Relaxed structures from a DFT study of H on Te's site in ZnTe (F-43m)

They can include metastable forms and reference structures, such as a clean host or a free molecule. Learned potentials proposed many of the starting structures, and made any amorphous part.

A periodic cell (HTe26Zn27, charge -1), relaxed in r2SCAN+rVV10:
54
Lattice="9.1221 0 -9.1221 0 9.1221 -9.1221 9.1221 9.1221 0" pbc="T T T"
Zn 12.265 12.316 -18.139
H 10.263 9.494 -17.284
Te 16.729 16.647 -16.667
Te 13.785 13.716 -16.605
Zn 10.803 10.877 -16.535
Zn 6.155 9.143 -15.177
Zn 9.187 6.086 -15.076
Zn 9.276 12.298 -15.126
Zn 12.233 15.258 -15.123
Zn 15.199 12.059 -15.046
Te 10.712 7.707 -13.77
Te 13.544 10.501 -13.817
Te 7.719 10.658 -13.682
Te 16.763 13.625 -13.617
Te 10.756 13.722 -13.57
Te 13.773 16.759 -13.602
Zn 12.101 6.156 -12.218
Zn 15.14 9.188 -12.227
Zn 12.318 12.068 -12.164
Zn 6.147 6.052 -12.095
Zn 9.21 9.048 -12.149
Zn 3.058 9.121 -12.098
Zn 6.091 12.148 -12.147
Te 10.696 16.614 -10.663
Te 10.677 4.539 -10.596
Te 7.645 7.598 -10.594
Te 13.688 7.589 -10.646
Te 16.764 10.548 -10.6
Te 10.677 10.636 -10.617
Te 13.755 13.626 -10.598
Te 7.613 13.652 -10.616
Te 4.554 10.639 -10.527
Zn 9.119 18.047 -9.153
Zn 6.165 3.001 -9.081
Zn 3.166 6.086 -9.059
Zn 9.158 6.08 -9.075
Zn 15.215 6.098 -9.122
Zn 12.193 9.118 -9.102
Zn 9.169 12.161 -9.075
Zn 6.091 9.041 -9.022
Te 10.689 7.589 -7.553
Te 7.626 10.635 -7.568
Te 13.72 10.623 -7.566
Te 10.676 13.687 -7.568
Te 7.653 4.545 -7.547
Te 4.462 7.708 -7.525
Zn 3.067 3.046 -6.054
Zn 6.017 6.155 -6.141
Zn 9.138 9.114 -6.05
Te 7.594 7.584 -4.557
Te 4.58 4.563 -4.535
Te 10.678 10.617 -4.527
Zn 0.03 2.989 -2.969
Zn 9.102 6.08 -3.034

A periodic cell (HTe63Zn64, charge -1), relaxed in r2SCAN+rVV10:
128
Lattice="-12.1628 0 12.1628 0 12.1628 12.1628 -12.1628 12.1628 0" pbc="T T T"
Zn -2.994 3.01 0.021
Zn -9.132 6.101 3.032
Zn -3.069 6.11 3.04
Zn -15.157 12.183 3.018
Zn -12.107 9.145 3.136
Te -10.567 10.778 4.404
Te -7.621 7.623 4.545
Te -13.563 13.707 4.468
Te -4.561 4.556 4.56
Zn -9.215 9.209 5.968
Zn -12.1 12.085 6.014
Zn -15.155 15.183 6.021
Zn -12.164 6.067 6.103
Zn -6.109 6.097 6.058
Zn -0.02 6.086 6.077
Zn -15.189 9.119 6.088
Zn -18.23 12.171 6.087
Te -7.628 10.649 7.546
Te -7.609 4.556 7.605
Te -10.64 7.625 7.574
Te -4.58 7.598 7.589
Te -13.679 10.66 7.592
Te -16.724 13.707 7.606
Te -10.638 13.679 7.566
Te -13.687 16.706 7.593
Zn -15.203 6.08 9.127
Zn -9.128 6.109 9.1
Zn -3.079 6.052 9.105
Zn -18.239 9.119 9.137
Zn -12.165 9.13 9.106
Zn -6.117 9.149 9.075
Zn -0.031 9.056 9.059
Zn -15.209 12.166 9.119
Zn -9.127 12.164 9.086
Zn -12.142 15.184 9.104
Zn -9.107 18.233 9.129
Zn -12.156 3.005 9.16
Zn -6.152 3.018 9.17
Zn -21.31 12.173 9.16
Te -13.691 7.618 10.638
Te -7.603 7.609 10.636
Te -10.642 10.647 10.637
Te -4.574 10.633 10.628
Te -16.736 10.659 10.648
Te -13.686 13.689 10.641
Te -7.608 13.679 10.633
Te -10.647 16.72 10.639
Te -13.705 19.725 10.624
Te -10.646 4.576 10.658
Te -16.751 16.699 10.652
Te -19.865 13.693 10.768
Zn -3.077 9.084 12.137
Zn -6.087 12.166 12.146
Zn -12.139 24.041 12.146
Zn -18.22 6.063 12.163
Zn -12.181 6.11 12.156
Zn -6.092 6.091 12.159
Zn -21.189 9.142 12.212
Zn -15.225 9.13 12.165
Zn -9.127 9.131 12.161
Zn -18.312 12.076 12.234
Zn -12.172 12.162 12.158
Zn -15.225 15.18 12.186
Zn -9.121 15.205 12.157
Zn -12.154 18.255 12.173
Zn -9.161 3.185 12.311
H -23.089 12.235 13.218
Te -13.668 4.579 13.696
Te -16.756 7.625 13.69
Te -10.64 7.609 13.69
Te -13.691 10.646 13.687
Te -7.6 10.646 13.683
Te -16.761 13.676 13.691
Te -10.647 13.682 13.681
Te -4.558 13.675 13.679
Zn -22.78 13.766 13.745
Te -13.69 16.719 13.678
Te -7.604 16.72 13.684
Te -16.735 19.751 13.694
Te -10.646 19.776 13.679
Te -13.732 22.696 13.707
Te -19.927 10.773 13.761
Te -19.72 16.762 13.771
Zn -11.981 3.165 15.139
Zn -18.361 9.207 15.111
Zn -12.167 9.131 15.201
Zn -6.056 9.159 15.21
Zn -15.242 12.16 15.203
Zn -9.125 12.169 15.202
Zn -12.172 15.204 15.206
Zn -6.082 15.204 15.196
Zn -15.197 18.238 15.216
Zn -21.263 18.302 15.244
Zn -18.27 15.134 15.325
Te -19.909 13.59 16.584
Te -13.695 7.612 16.725
Te -16.785 10.648 16.7
Te -10.643 10.646 16.727
Te -13.695 13.679 16.719
Te -7.6 13.683 16.726
Te -16.712 16.718 16.743
Te -10.644 16.72 16.721
Te -13.678 19.747 16.742
Te -16.688 22.835 16.728
Te -22.738 16.763 16.779
Te -19.73 19.815 16.754
Zn -15.255 9.149 18.21
Zn -18.338 12.243 18.154
Zn -12.181 12.165 18.24
Zn -21.174 15.142 18.216
Zn -9.133 15.205 18.243
Zn -9.11 9.159 18.266
Zn -15.207 15.19 18.27
Zn -18.238 18.238 18.254
Te -13.701 10.631 19.75
Te -22.785 19.737 19.738
Te -16.723 13.649 19.764
Te -10.647 13.675 19.767
Te -19.743 16.713 19.778
Te -13.67 16.696 19.799
Te -16.72 19.768 19.768
Te -19.754 22.835 19.793
Zn -15.176 12.167 21.313
Zn -18.216 15.188 21.285
Te -22.776 22.659 22.717
Te -16.685 16.69 22.822
Te -19.742 19.741 22.809
Te -13.586 13.606 22.902

A periodic cell (HTe63Zn64, charge -3), relaxed in r2SCAN+rVV10:
128
Lattice="-12.1628 0 12.1628 0 12.1628 12.1628 -12.1628 12.1628 0" pbc="T T T"
H -10.737 12.191 1.651
Zn -9.521 12.303 2.923
Zn -6.047 3.028 3.032
Zn -9.131 6.101 3.034
Zn -15.093 12.146 3.074
Te -13.532 13.734 4.428
Te -4.521 4.533 4.552
Te -7.595 7.596 4.569
Te -10.682 10.601 4.63
Zn -15.119 15.083 5.99
Zn -12.173 6.094 6.089
Zn -6.05 6.056 6.058
Zn -9.123 9.124 6.097
Zn -18.223 12.153 6.083
Zn -12.255 12.175 6.054
Te -7.594 4.557 7.601
Te -10.639 7.596 7.616
Te -4.552 7.588 7.603
Te -13.714 10.633 7.634
Te -7.579 10.631 7.619
Te -16.73 13.694 7.606
Te -10.643 13.667 7.577
Te -13.684 16.695 7.569
Zn -9.113 6.078 9.135
Zn -12.18 9.111 9.134
Zn -6.065 9.118 9.144
Zn -15.247 12.155 9.142
Zn -9.127 12.167 9.107
Zn -12.154 15.195 9.094
Zn -6.057 15.203 9.146
Zn -15.186 18.215 9.114
Zn -9.113 18.235 9.12
Zn -18.297 15.172 9.176
Te -10.676 4.599 10.612
Te -10.637 10.632 10.645
Te -13.69 13.682 10.643
Te -16.737 16.72 10.649
Te -10.651 16.718 10.646
Te -13.691 19.765 10.641
Te -13.708 7.6 10.659
Te -7.584 7.589 10.661
Te -4.533 10.63 10.662
Te -16.783 10.654 10.674
Te -19.897 13.723 10.708
Te -7.593 13.666 10.652
Zn -9.899 2.575 12.193
Zn -15.083 3.069 12.209
Zn -12.245 6.017 12.195
Zn -18.224 6.079 12.169
Zn -15.243 9.12 12.168
Zn -9.136 9.091 12.18
Zn -21.284 9.169 12.161
Zn -18.348 12.185 12.176
Zn -12.175 12.151 12.157
Zn -6.041 12.172 12.185
Zn -15.226 15.195 12.174
Zn -9.117 15.203 12.159
Zn -18.287 18.188 12.245
Zn -12.158 18.269 12.171
Zn -15.142 21.333 12.238
Zn -23.601 12.681 12.342
Te -19.884 16.61 13.579
Te -13.597 22.905 13.607
Te -16.725 7.591 13.717
Te -10.64 7.554 13.686
Te -13.689 10.63 13.69
Te -7.597 10.636 13.68
Te -19.858 10.711 13.747
Te -16.761 13.678 13.69
Te -10.645 13.676 13.684
Te -4.51 13.672 13.696
Te -13.689 16.725 13.686
Te -7.601 16.718 13.693
Te -16.723 19.757 13.68
Te -10.655 19.796 13.697
Te -13.514 4.415 13.788
Zn -22.594 14.551 14.609
Zn -15.117 5.98 15.107
Zn -12.155 9.081 15.196
Zn -18.284 9.164 15.186
Zn -15.232 12.154 15.201
Zn -9.116 12.153 15.21
Zn -18.376 15.196 15.182
Zn -12.172 15.204 15.209
Zn -21.252 18.149 15.207
Zn -15.235 18.234 15.228
Zn -18.232 21.28 15.213
Zn -12.229 21.361 15.19
Te -22.823 16.62 16.636
Te -13.678 7.558 16.711
Te -16.722 10.627 16.743
Te -10.65 10.632 16.723
Te -19.781 13.59 16.732
Te -13.691 13.673 16.727
Te -7.598 13.682 16.727
Te -16.771 16.685 16.703
Te -10.642 16.724 16.73
Te -19.762 19.744 16.707
Te -13.694 19.761 16.723
Te -16.707 22.807 16.715
Zn -15.176 9.097 18.233
Zn -21.268 15.205 18.186
Zn -15.234 15.205 18.239
Zn -24.276 18.166 18.178
Zn -18.261 18.224 18.246
Zn -21.286 21.254 18.233
Zn -18.215 12.201 18.272
Zn -12.162 12.159 18.265
Zn -9.132 15.191 18.264
Zn -15.217 21.279 18.252
Te -13.705 16.721 19.749
Te -22.81 19.724 19.742
Te -19.756 22.783 19.739
Te -13.683 10.628 19.776
Te -16.678 13.663 19.819
Te -10.65 13.676 19.79
Te -19.758 16.693 19.781
Te -16.738 19.745 19.77
Zn -12.213 15.212 21.314
Zn -15.217 18.232 21.298
Zn -24.294 21.273 21.287
Zn -18.26 21.269 21.292
Zn -21.259 24.282 21.293
Zn -15.123 12.194 21.374
Te -16.694 16.697 22.846
Te -19.77 19.752 22.828
Te -22.811 22.808 22.797
Te -13.567 13.631 22.905

A periodic cell (HTe26Zn27, charge -3), relaxed in r2SCAN+rVV10:
54
Lattice="9.1221 0 -9.1221 0 9.1221 -9.1221 9.1221 9.1221 0" pbc="T T T"
Zn 10.784 10.751 -16.843
Te 13.7 13.819 -16.71
Te 16.695 16.807 -16.713
H 10.471 9.222 -16.294
Zn 11.965 9.322 -15.263
Zn 9.072 6.19 -15.166
Zn 15.124 12.23 -15.179
Zn 6.105 9.194 -15.105
Zn 12.096 15.218 -15.117
Te 10.529 13.583 -13.852
Te 7.723 10.732 -13.793
Te 13.634 10.664 -13.68
Te 16.684 13.731 -13.655
Te 10.623 7.629 -13.611
Te 13.627 16.792 -13.646
Zn 12.166 6.126 -12.153
Zn 9.028 9.19 -12.171
Zn 15.2 9.227 -12.193
Zn 6.148 12.09 -12.215
Zn 12.1 12.297 -12.25
Zn 9.255 15.189 -12.242
Zn 9.094 3.112 -12.088
Zn 6.022 6.146 -12.132
Te 10.622 10.699 -10.653
Te 7.596 13.737 -10.682
Te 10.625 4.661 -10.623
Te 7.543 7.659 -10.603
Te 13.689 7.663 -10.64
Te 16.674 10.679 -10.647
Te 4.511 10.771 -10.592
Te 13.633 13.711 -10.628
Te 10.567 16.798 -10.613
Zn 6.141 3.181 -9.088
Zn 9.03 6.102 -9.058
Zn 3.027 6.194 -9.135
Zn 15.242 6.166 -9.104
Zn 5.995 9.195 -9.099
Zn 12.159 9.211 -9.112
Zn 9.102 12.241 -9.135
Zn 9.217 0.311 -8.948
Zn 12.013 3.143 -8.926
Te 10.632 7.66 -7.597
Te 7.574 10.709 -7.587
Te 13.694 10.702 -7.58
Te 10.614 13.754 -7.582
Te 7.737 4.469 -7.506
Te 4.516 7.665 -7.543
Zn 6.153 6.069 -6.2
Zn 3.046 3.12 -6.065
Zn 9.099 9.173 -6.059
Te 4.6 4.601 -4.552
Te 7.595 7.609 -4.559
Te 10.625 10.711 -4.537
Zn 3.016 0.069 -2.954

A periodic cell (HTe63Zn64, charge -3), relaxed in r2SCAN+rVV10:
128
Lattice="-12.1628 0 12.1628 0 12.1628 12.1628 -12.1628 12.1628 0" pbc="T T T"
H -10.715 12.363 2.343
Zn -6.04 3.023 3.025
Zn -9.117 6.091 3.029
Zn -12.144 9.189 3.053
Zn -15.132 12.172 3.09
Te -13.495 13.71 4.381
Te -4.49 4.519 4.53
Te -7.568 7.577 4.557
Te -10.583 10.57 4.646
Zn -15.058 15.069 5.942
Zn -6.025 6.032 6.039
Zn -12.205 12.159 6.001
Zn -9.117 3.034 6.091
Zn -9.118 9.047 6.121
Zn -15.204 9.128 6.081
Zn -18.237 12.15 6.097
Te -13.645 16.689 7.529
Te -7.569 4.548 7.59
Te -10.636 7.545 7.639
Te -4.535 7.578 7.579
Te -13.676 10.633 7.605
Te -7.582 10.619 7.584
Te -16.672 13.682 7.555
Te -10.632 13.665 7.56
Zn -15.204 6.084 9.129
Zn -18.248 9.127 9.123
Zn -12.169 9.105 9.118
Zn -6.059 9.111 9.108
Zn -15.208 12.149 9.109
Zn -9.12 12.161 9.083
Zn -18.224 15.148 9.104
Zn -12.145 15.187 9.077
Zn -15.145 18.205 9.068
Zn -12.151 3.045 9.177
Zn -9.138 6.007 9.156
Zn -21.293 12.172 9.205
Te -7.59 7.587 10.615
Te -10.629 10.632 10.629
Te -4.543 10.618 10.63
Te -13.677 13.68 10.631
Te -7.592 13.665 10.631
Te -16.697 16.716 10.603
Te -10.639 16.717 10.631
Te -13.666 19.754 10.611
Te -10.584 4.502 10.695
Te -13.667 7.581 10.654
Te -16.726 10.643 10.65
Te -19.774 13.743 10.668
Zn -18.245 6.102 12.144
Zn -6.039 6.098 12.136
Zn -21.325 9.2 12.135
Zn -18.284 12.18 12.14
Zn -12.162 12.152 12.148
Zn -9.109 15.204 12.148
Zn -15.145 3.109 12.18
Zn -12.203 5.973 12.179
Zn -15.206 9.103 12.153
Zn -9.121 9.091 12.16
Zn -6.047 12.162 12.162
Zn -15.205 15.204 12.156
Zn -12.149 18.261 12.157
Zn -15.17 21.272 12.175
Zn -12.263 0.318 12.311
Zn -21.334 15.126 12.488
Zn -22.789 13.651 13.482
Te -13.513 4.373 13.741
Te -16.699 7.569 13.687
Te -10.631 7.564 13.661
Te -13.677 10.632 13.679
Te -7.595 10.634 13.672
Te -19.795 10.681 13.695
Te -16.725 13.682 13.678
Te -10.638 13.678 13.678
Te -4.524 13.665 13.672
Te -13.679 16.726 13.68
Te -7.591 16.716 13.68
Te -19.693 16.813 13.683
Te -16.712 19.766 13.678
Te -10.638 19.779 13.683
Te -13.702 22.787 13.666
Zn -15.081 5.954 15.068
Zn -18.252 9.128 15.153
Zn -12.143 9.079 15.182
Zn -15.205 12.163 15.195
Zn -9.114 12.153 15.206
Zn -21.354 12.313 15.164
Zn -18.266 15.225 15.184
Zn -12.161 15.205 15.203
Zn -15.204 18.251 15.211
Zn -18.239 21.281 15.208
Zn -21.311 18.19 15.263
Te -22.881 16.56 16.519
Te -13.661 7.542 16.683
Te -16.719 10.619 16.707
Te -10.641 10.631 16.721
Te -19.78 13.706 16.711
Te -13.679 13.679 16.726
Te -7.592 13.678 16.72
Te -16.72 16.721 16.726
Te -10.638 16.724 16.724
Te -19.767 19.77 16.725
Te -13.675 19.771 16.718
Te -16.729 22.803 16.725
Zn -24.205 18.129 18.103
Zn -15.162 9.082 18.195
Zn -18.278 12.168 18.18
Zn -21.349 15.293 18.17
Zn -18.257 18.246 18.244
Zn -12.178 18.249 18.246
Zn -12.152 12.159 18.26
Zn -15.202 15.212 18.25
Zn -21.27 21.284 18.262
Te -13.679 10.61 19.747
Te -16.768 13.673 19.708
Te -22.816 19.73 19.72
Te -10.636 13.681 19.777
Te -19.774 16.717 19.757
Te -13.675 16.718 19.772
Te -16.726 19.761 19.765
Te -19.781 22.823 19.793
Zn -15.247 12.158 21.212
Zn -18.243 15.207 21.271
Zn -21.283 18.26 21.267
Zn -24.253 21.299 21.29
Te -13.803 13.694 22.7
Te -16.738 16.725 22.801
Te -19.789 19.789 22.812
Te -22.893 22.886 22.857

A periodic cell (HTe63Zn64, charge -3), relaxed in r2SCAN+rVV10:
128
Lattice="-12.1628 0 12.1628 0 12.1628 12.1628 -12.1628 12.1628 0" pbc="T T T"
Zn -6.075 3.051 3.044
Zn -15.144 12.186 3.026
Zn -3.131 6.194 3.066
Zn -6.142 9.204 3.075
Te -10.629 10.735 4.406
Te -13.638 13.812 4.44
Te -4.597 4.597 4.581
Te -7.626 7.619 4.569
Zn -12.162 12.24 5.943
Zn -3.039 3.03 6.044
Zn -9.151 9.225 6.013
Zn -9.131 3.043 6.119
Zn -12.149 6.08 6.123
Zn -6.138 6.089 6.127
Zn -3.056 9.156 6.105
Zn -18.226 12.162 6.075
Zn -12.151 18.239 6.094
Te -13.659 10.7 7.518
Te -10.614 7.644 7.583
Te -4.581 7.607 7.619
Te -7.588 10.656 7.598
Te -16.757 13.721 7.603
Te -10.647 13.694 7.566
Te -13.714 16.726 7.603
Te -7.644 4.568 7.653
Zn -15.183 6.089 9.12
Zn -12.17 9.169 9.067
Zn -15.203 12.182 9.066
Zn -9.133 12.173 9.097
Zn -12.175 15.199 9.096
Zn -15.26 18.212 9.15
Zn -12.17 21.27 9.119
Zn -9.245 6.036 9.218
Zn -6.122 9.116 9.153
Zn -21.219 12.185 9.171
Zn -18.371 15.119 9.214
Zn -12.116 3.075 9.283
Te -13.681 7.656 10.611
Te -10.639 10.648 10.639
Te -4.559 10.643 10.648
Te -16.721 10.671 10.601
Te -13.696 13.685 10.637
Te -7.601 13.688 10.638
Te -10.65 16.723 10.631
Te -13.713 19.747 10.638
Te -7.612 7.565 10.67
Te -16.794 16.703 10.665
Te -10.555 4.464 10.824
Te -19.949 13.765 10.783
Zn -12.139 6.085 12.079
Zn -15.216 9.159 12.136
Zn -18.304 12.228 12.057
Zn -15.106 3.015 12.158
Zn -18.214 6.076 12.166
Zn -9.128 9.101 12.17
Zn -12.173 12.162 12.151
Zn -6.069 12.176 12.172
Zn -15.26 15.185 12.169
Zn -9.126 15.209 12.153
Zn -12.176 18.248 12.164
Zn -15.232 21.265 12.189
Zn -18.377 18.125 12.286
Zn -23.844 12.118 12.559
Te -13.816 4.756 13.648
Te -19.758 10.611 13.575
Te -19.927 16.554 13.639
Te -10.645 7.591 13.695
Te -16.788 7.697 13.687
Te -13.687 10.65 13.687
Te -7.601 10.643 13.684
Te -16.784 13.681 13.692
Te -10.646 13.684 13.682
Te -4.545 13.701 13.681
Zn -22.871 14.075 13.682
Te -13.7 16.711 13.675
Te -7.605 16.731 13.682
Te -16.762 19.719 13.679
Te -10.65 19.778 13.663
Te -13.687 22.782 13.658
Zn -21.858 11.98 14.328
H -21.487 13.606 14.591
Zn -12.103 3.27 14.933
Zn -12.159 9.115 15.2
Zn -15.243 12.179 15.19
Zn -9.12 12.163 15.208
Zn -18.377 15.214 15.249
Zn -12.177 15.208 15.211
Zn -21.229 18.179 15.173
Zn -15.23 18.228 15.216
Zn -9.141 18.265 15.193
Zn -18.233 21.278 15.205
Zn -12.208 21.289 15.223
Te -10.648 10.648 16.734
Te -19.747 13.561 16.734
Te -13.689 13.681 16.73
Te -7.605 13.688 16.728
Te -16.726 16.692 16.734
Te -10.639 16.724 16.726
Te -22.808 16.755 16.746
Te -13.683 19.729 16.735
Te -19.763 19.765 16.719
Te -16.701 22.824 16.698
Te -13.693 7.625 16.757
Te -16.737 10.677 16.763
Zn -21.229 15.145 18.143
Zn -18.236 18.238 18.228
Zn -21.275 21.285 18.24
Zn -15.196 21.291 18.225
Zn -12.149 12.191 18.277
Zn -18.194 12.287 18.325
Zn -15.188 15.223 18.286
Te -19.761 16.695 19.732
Te -16.709 19.761 19.749
Te -19.754 22.808 19.75
Te -13.687 10.662 19.794
Te -10.644 13.691 19.814
Te -13.637 16.701 19.821
Te -22.802 19.764 19.764
Te -16.628 13.683 19.876
Zn -21.274 18.214 21.243
Zn -18.227 15.23 21.286
Zn -18.231 21.289 21.262
Zn -15.073 12.223 21.439
Te -22.789 22.753 22.749
Te -16.682 16.711 22.821
Te -19.727 19.703 22.751
Te -13.485 13.592 23.003
Zn -21.253 21.237 24.231

A periodic cell (HTe63Zn64, charge -2, atomic moments summing to 0.5 μB), relaxed in r2SCAN+rVV10:
128
Lattice="-12.1628 0 12.1628 0 12.1628 12.1628 -12.1628 12.1628 0" pbc="T T T"
Zn -3.045 6.053 3.028
Zn -6.119 9.124 3.025
Zn -15.155 12.203 3.044
Zn -6.082 3.039 3.052
Zn -9.129 6.084 3.052
Zn -12.13 9.169 3.053
Te -4.573 4.553 4.585
Te -7.607 7.586 4.584
Te -10.603 10.647 4.589
Te -13.661 13.721 4.577
Zn -9.132 3.034 6.12
Zn -6.125 6.042 6.128
Zn -12.169 6.098 6.088
Zn -0.006 6.063 6.069
Zn -15.2 9.127 6.081
Zn -9.146 9.09 6.121
Zn -3.069 9.106 6.069
Zn -18.227 12.158 6.08
Zn -12.166 12.155 6.068
Zn -6.112 12.165 6.066
Zn -15.225 15.178 6.111
Te -4.582 7.585 7.615
Te -13.681 10.64 7.606
Te -7.603 10.627 7.618
Te -16.76 13.681 7.642
Te -10.641 13.685 7.599
Te -13.699 16.723 7.617
Te -7.63 4.532 7.667
Te -10.642 7.556 7.652
Zn -15.195 6.088 9.119
Zn -18.239 9.13 9.118
Zn -12.171 9.109 9.126
Zn -0.018 9.078 9.086
Zn -15.214 12.156 9.123
Zn -9.131 12.163 9.121
Zn -3.098 12.15 9.077
Zn -12.166 15.199 9.121
Zn -12.116 3.13 9.182
Zn -6.118 9.083 9.16
Zn -21.204 12.202 9.17
Zn -18.366 15.088 9.24
Zn -15.249 18.214 9.156
Zn -9.24 5.958 9.251
Te -16.728 10.639 10.648
Te -10.643 10.636 10.648
Te -4.571 10.628 10.648
Te -13.69 13.682 10.647
Te -7.601 13.681 10.645
Te -10.644 16.724 10.645
Te -13.699 19.754 10.648
Te -7.629 7.549 10.665
Te -13.679 7.59 10.655
Te -16.779 16.696 10.66
Te -10.562 4.38 10.827
Te -19.934 13.743 10.808
Zn -12.124 6.003 12.095
Zn -18.316 12.192 12.094
Zn -15.182 3.047 12.171
Zn -18.243 6.087 12.156
Zn -21.28 9.146 12.176
Zn -15.207 9.117 12.156
Zn -9.132 9.09 12.171
Zn -12.172 12.158 12.16
Zn -6.08 12.162 12.173
Zn -15.24 15.197 12.168
Zn -9.123 15.206 12.165
Zn -12.168 18.25 12.174
Zn -15.17 21.323 12.194
H -11.087 1.191 12.266
Zn -18.331 18.161 12.26
Te -19.916 16.582 13.584
Te -13.664 4.544 13.701
Te -16.73 7.597 13.689
Te -10.647 7.564 13.681
Te -13.688 10.639 13.69
Te -7.606 10.634 13.684
Te -19.783 10.663 13.699
Te -16.765 13.68 13.677
Te -10.646 13.68 13.686
Te -4.558 13.685 13.686
Te -13.692 16.718 13.684
Te -7.602 16.724 13.687
Te -16.722 19.765 13.671
Te -10.642 19.767 13.688
Te -13.592 22.893 13.651
Zn -22.833 13.647 13.857
Zn -18.309 15.293 15.144
Zn -21.196 18.194 15.146
Zn -12.148 9.102 15.188
Zn -15.232 12.183 15.186
Zn -9.12 12.159 15.209
Zn -21.354 12.3 15.161
Zn -24.185 15.163 15.157
Zn -12.171 15.209 15.21
Zn -15.207 18.262 15.207
Zn -18.224 21.288 15.202
Te -13.693 7.592 16.717
Te -16.741 10.635 16.714
Te -10.649 10.638 16.726
Te -19.745 13.7 16.724
Te -13.689 13.676 16.726
Te -7.607 13.68 16.733
Te -16.725 16.728 16.713
Te -10.645 16.717 16.734
Te -22.783 16.754 16.73
Te -19.753 19.768 16.712
Te -13.669 19.788 16.709
Te -16.692 22.82 16.704
Zn -21.28 15.21 18.222
Zn -15.205 15.221 18.239
Zn -18.239 18.251 18.231
Zn -21.271 21.285 18.235
Zn -12.152 12.179 18.266
Te -13.702 10.625 19.745
Te -16.752 13.688 19.736
Te -22.802 19.744 19.741
Te -10.648 13.678 19.803
Te -19.762 16.728 19.765
Te -13.681 16.727 19.761
Te -16.721 19.764 19.762
Te -19.756 22.804 19.755
Zn -18.245 15.212 21.284
Zn -21.281 18.248 21.284
Te -13.77 13.7 22.703
Te -22.789 22.731 22.716
Te -16.722 16.724 22.807
Te -19.765 19.767 22.807
Zn -12.167 12.173 24.093

A periodic cell (HTe26Zn27, charge -2, atomic moments summing to 0.5 μB), relaxed in r2SCAN+rVV10:
54
Lattice="9.1221 0 -9.1221 0 9.1221 -9.1221 9.1221 9.1221 0" pbc="T T T"
H 10.426 9.427 -16.93
Te 13.743 13.764 -16.716
Te 16.694 16.738 -16.677
Zn 10.839 11.698 -15.945
Zn 11.712 9.367 -15.511
Zn 9.071 6.091 -15.149
Zn 6.109 9.19 -15.096
Zn 15.143 12.166 -15.142
Zn 12.178 15.215 -15.134
Te 10.635 13.551 -13.815
Te 10.569 7.686 -13.706
Te 13.66 10.545 -13.703
Te 7.661 10.761 -13.745
Te 16.705 13.655 -13.618
Te 13.681 16.755 -13.622
Zn 12.155 6.208 -12.212
Zn 9.009 9.201 -12.173
Zn 6.041 12.105 -12.175
Zn 12.214 12.185 -12.217
Zn 9.148 3.063 -12.072
Zn 6.079 6.104 -12.104
Zn 3.024 9.139 -12.094
Zn 15.295 9.248 -12.098
Te 10.64 4.693 -10.651
Te 10.636 10.665 -10.651
Te 7.578 13.673 -10.669
Te 10.624 16.621 -10.701
Te 7.555 7.659 -10.584
Te 13.704 7.665 -10.641
Te 13.73 13.628 -10.607
Te 16.886 10.61 -10.474
Te 4.41 10.742 -10.523
Zn 3.078 6.08 -9.141
Zn 9.044 6.108 -9.053
Zn 15.24 6.143 -9.137
Zn 5.987 9.18 -9.09
Zn 12.169 9.185 -9.099
Zn 9.113 12.186 -9.12
Zn 6.217 3.113 -9.022
Zn 11.946 3.156 -8.923
Zn 0.218 9.053 -8.943
Te 10.662 7.628 -7.579
Te 4.437 7.685 -7.569
Te 7.579 10.667 -7.581
Te 13.706 10.674 -7.57
Te 10.621 13.707 -7.586
Te 7.748 4.51 -7.461
Zn 6.092 6.103 -6.174
Zn 3.042 3.08 -6.062
Zn 9.118 9.142 -6.066
Te 4.556 4.611 -4.555
Te 7.588 7.61 -4.558
Te 10.639 10.662 -4.535
Zn 9.127 5.995 -3.151

A periodic cell (HTe26Zn27, charge -2, atomic moments summing to 0.5 μB), relaxed in r2SCAN+rVV10:
54
Lattice="9.1221 0 -9.1221 0 9.1221 -9.1221 9.1221 9.1221 0" pbc="T T T"
Zn 15.181 15.208 -18.132
Zn 9.658 9.515 -17.874
Te 13.488 13.586 -16.845
Te 16.849 16.805 -16.774
H 10.856 9.43 -16.495
Zn 15.052 12.205 -15.276
Zn 6.204 9.157 -15.226
Zn 12.228 15.209 -15.225
Zn 18.192 15.211 -15.191
Te 13.53 10.59 -13.797
Te 7.785 10.742 -13.817
Te 16.664 13.625 -13.722
Te 13.738 16.775 -13.733
Te 10.654 7.498 -13.624
Te 10.627 13.816 -13.625
Zn 9.149 9.144 -12.216
Zn 15.156 9.26 -12.159
Zn 12.141 12.189 -12.221
Zn 15.208 15.215 -12.202
Zn 9.067 3.064 -12.107
Zn 3.157 9.186 -12.137
Zn 6.152 12.089 -12.146
Zn 12.177 6.022 -12.05
Te 7.598 7.639 -10.697
Te 13.7 13.662 -10.672
Te 13.699 7.62 -10.614
Te 16.793 10.575 -10.56
Te 10.644 10.658 -10.644
Te 4.514 10.751 -10.571
Te 7.605 13.722 -10.62
Te 10.714 16.846 -10.571
Te 10.637 4.474 -10.545
Zn 9.104 6.109 -9.174
Zn 6.056 9.179 -9.202
Zn 6.147 3.051 -9.146
Zn 3.078 6.104 -9.149
Zn 12.165 9.147 -9.098
Zn 9.119 12.194 -9.107
Zn 10.839 2.827 -8.273
Te 7.574 4.634 -7.585
Te 4.599 7.607 -7.619
Te 10.624 7.617 -7.596
Te 7.578 10.66 -7.606
Te 13.712 10.666 -7.59
Te 10.662 13.702 -7.596
Zn 9.421 3.157 -6.31
Zn 2.84 9.055 -6.232
Zn 3.056 3.072 -6.054
Zn 9.124 9.176 -6.068
Zn 6.077 6.139 -6.035
Te 4.602 4.553 -4.514
Te 7.594 7.667 -4.516
Te 10.653 10.666 -4.534
Zn 9.142 6.225 -2.924
